Relaxed structures: TiRu2Al

In TiRu2Al, one Al atom in 8 was replaced by Si, Zn or Ga. All runs used one cell of 32 atoms, in which the atoms and the lattice relaxed.

Si substituting for Al in TiRu2Al (Fm-3m), 1 in 8, relaxed in r2SCAN (VASP):
{"group": "Fm-3m", "cell": {"a": 12.092}, "sites": [["Al", "4b", 0, 0, 0.5], ["Al", "24d", 0, 0.25, 0.25], ["Ru", "32f", 0.1234, 0.1234, 0.1234], ["Ru", "32f", 0.1252, 0.1252, 0.3748], ["Si", "4a", 0, 0, 0], ["Ti", "8c", 0.25, 0.25, 0.25], ["Ti", "24e", 0, 0, 0.2501]]}

Si substituting for Al in TiRu2Al (Fm-3m), 1 in 8, relaxed in LDA (VASP):
{"group": "Fm-3m", "cell": {"a": 11.949}, "sites": [["Al", "4b", 0, 0, 0.5], ["Al", "24d", 0, 0.25, 0.25], ["Ru", "32f", 0.1234, 0.1234, 0.1234], ["Ru", "32f", 0.1251, 0.1251, 0.3749], ["Si", "4a", 0, 0, 0], ["Ti", "8c", 0.25, 0.25, 0.25], ["Ti", "24e", 0, 0, 0.2503]]}

Zn substituting for Al in TiRu2Al (Fm-3m), 1 in 8, relaxed in r2SCAN (VASP):
{"group": "Fm-3m", "cell": {"a": 12.113}, "sites": [["Al", "4b", 0, 0, 0.5], ["Al", "24d", 0, 0.25, 0.25], ["Ru", "32f", 0.1249, 0.1249, 0.3751], ["Ru", "32f", 0.1257, 0.1257, 0.1257], ["Ti", "8c", 0.25, 0.25, 0.25], ["Ti", "24e", 0, 0, 0.2497], ["Zn", "4a", 0, 0, 0]]}

Zn substituting for Al in TiRu2Al (Fm-3m), 1 in 8, relaxed in LDA (VASP):
{"group": "Fm-3m", "cell": {"a": 11.965}, "sites": [["Al", "4b", 0, 0, 0.5], ["Al", "24d", 0, 0.25, 0.25], ["Ru", "32f", 0.125, 0.125, 0.375], ["Ru", "32f", 0.1256, 0.1256, 0.1256], ["Ti", "8c", 0.25, 0.25, 0.25], ["Ti", "24e", 0, 0, 0.2492], ["Zn", "4a", 0, 0, 0]]}

Ga substituting for Al in TiRu2Al (Fm-3m), 1 in 8, relaxed in r2SCAN (VASP):
{"group": "Fm-3m", "cell": {"a": 12.115}, "sites": [["Al", "4b", 0, 0, 0.5], ["Al", "24d", 0, 0.25, 0.25], ["Ga", "4a", 0, 0, 0], ["Ru", "32f", 0.1249, 0.1249, 0.3751], ["Ru", "32f", 0.1253, 0.1253, 0.1253], ["Ti", "8c", 0.25, 0.25, 0.25], ["Ti", "24e", 0, 0, 0.25]]}
